Cubic HfTaNbAu from first principles

HfTaNbAu was derived from HfTaNbIr (F-43m) by replacing Ir by Au.

How was it computed?
Structure relaxed by r2SCAN in our DFT code. Relaxed separately: the hybrid HSE06 (our DFT code).

Computing times, on virtual CPUs of a shared AMD EPYC server
Method | k-points | One run
r2SCAN (our DFT code) | 11×11×11 | 46 s on 1 CPU
OFR2 (VASP) | 11×11×11 | not given
rSCAN (VASP) | 11×11×11 | not given
HSE06 (our DFT code) | 9×9×9 | 48 s on 6 CPUs
HSEsol+SOC (our DFT code) | 9×9×9 | 2.6 min on 16 CPUs
RPA@r2SCAN (VASP) | n/a | not given
PBEsol+DMFT (w2dynamics) | 16×16×16 | not given
One run is the wall time to compute the 4-atom cell from scratch, at fixed geometry with those k-points, plus any analysis of its bands, orbitals and charges, which differs between methods. The RPA's time for a cell covers about twenty starts of its program, on the primitive cell and several k-meshes, which count as one run. DMFT's k-points and times are for primitive cells, which can have fewer atoms, and one run covers its bands and all the iterations of its loop.

The plasma energy is the unscreened one, from the bands' slopes on the Fermi surface, which was sampled on a fine grid of its own, and not on the k-mesh. It is not the plasmon's energy, which is shifted by transitions between bands. Among metals that have been measured, Drude fits to optical data mostly come within 10% of such values for simple and noble metals. They are up to about 40% lower for transition metals and their compounds, and lower still for strongly correlated ones. Spin-orbit coupling can matter with Au, Hf and Ta: in tests on metals with 5d elements, it lowered the plasma energy by 5% typically and 17% at most. The resistivity is only the part that phonons cause in a perfect, ordered crystal, by the Boltzmann equation with harmonic phonons and no thermal expansion. In tests, half of 74 compounds measured 1.1 to 2 times r2SCAN's value, or 1.2 to 2.1 times PBEsol's, in part from their defects. A quarter measured more, carbides often several times as much, and a few about a third less than was computed. Spin-orbit coupling is left out, and can matter with Au or Hf or Ta: in tests with Ta, W, Re, Ir and Pt, leaving it out put the resistivity 4 to 36% low. HSE06 tends to make a metal's bands too wide and its moments too large, so a GGA is often nearer to measurement.

Where are the atoms?
Cubic, F-43m (No. 216), with a = 6.642 Å
Nb 4c (1/4, 1/4, 1/4)
Hf 4a (0, 0, 0)
Ta 4b (0, 0, 1/2)
Au 4d (1/4, 1/4, 3/4)

What is known of its stability?
At 0 K, r2SCAN finds no imaginary vibration in a supercell of 256 atoms, though the machine-learned potential SevenNet-l3i5 finds almost no stiffness against one strain. The RPA's numerical error is about 5 meV per atom in a crystal with a clear gap and 15 in one without, or at times three times that, so it doesn't resolve smaller differences. In RPA@r2SCAN (VASP), at the r2SCAN geometry, this crystal's formation energy from the elements is −0.041 eV/atom.

What does the calculation predict?
Property | r2SCAN | HSE06
Formation energy (eV/atom) | −0.072 | −0.035
Volume per atom (Å³) | 18.31 | 18.34
Resistivity from phonons at 300 K (mean over directions), in μΩ cm | 32.7 | n/a
Drude plasma energy (mean over directions), in eV | 4.34 | n/a

It has no band gap in r2SCAN. It has none in HSE06 or HSEsol+SOC either. Dynamical mean-field theory (PBEsol+DMFT in w2dynamics; U = 3 eV and J = 0.48 eV on Nb d) describes the paramagnet at 600 K. Such results depend on U and J. The paramagnet is a Fermi liquid. It has a mass enhancement of 1.0 and no large unscreened d moment.